Relaxed structures: Zr3CN

In Zr3CN, every Zr atom was replaced by Ti or Hf. Each began in the structure of Zr3CN, and the atoms and the lattice relaxed within its symmetry.

Ti3CN (R-3), held on the lattice of Zr3CN, relaxed in PBEsol (VASP):
{"group": "R-3", "cell": {"a": 5.656, "c": 15.806}, "sites": [["C", "6c", 0, 0, 0.1568], ["N", "6c", 0, 0, 0.3384], ["Ti", "18f", 0.0049, 0.3108, 0.2483]]}
